Monoclinic FeCo3Ni from first principles

The starting structure is that of Co (Fm-3m), with 1/5 of the Co replaced by Ni and 1/5 of the Co replaced by Fe in one ordered arrangement.

Method
Structure relaxed by PBEsol in the program VASP. Relaxed separately: the machine-learned potential PET-OMat-S.

Computing times, on virtual CPUs of a shared Intel Xeon server
Method | k-points | One run
PBEsol (VASP) | 16×16×16 | 7 min on 16 CPUs
PET-OMat-S | n/a | under 1 s on 1 CPU
One run is the wall time to compute the 5-atom cell from scratch, at fixed geometry with those k-points, plus any analysis of its bands, orbitals and charges, which differs between methods.

The density of states is a broadened average over interpolated bands, and can be 20% or more from the value at the Fermi level itself. The spins were started parallel, and another order may lie lower.

Structure
The crystal is monoclinic (Cm). Its primitive cell in JSON:
{"lattice_angstrom": [[0.7083, -2.3489, 0.0], [3.54, 2.3488, -0.0001], [0.7304, 1.5015, 5.279]], "species": ["Fe", "Co", "Co", "Co", "Ni"], "fractional": [[0.4004, 0.1993, 0.6016], [0.5977, 0.7976, 0.3978], [0.2015, 0.6027, 0.8003], [0.7989, 0.4, 0.1978], [0.0014, 0.0004, 0.0025]]}

Properties
Property | PBEsol | PET-OMat-S
Formation energy (eV/atom) | 0.017 | 0.008
Spin moment per atom (μB) | 1.59 | n/a
Volume per atom (Å³) | 10.54 | 11.01
Bulk modulus (GPa) | n/a | 170
Density of states at E_F (states/eV per atom) | 1.02 | n/a

It has no band gap in PBEsol, and the states at the Fermi level are mainly Co d.

Stability
At 0 K, PET-OMat-S finds no imaginary vibration in a supercell of 80 atoms.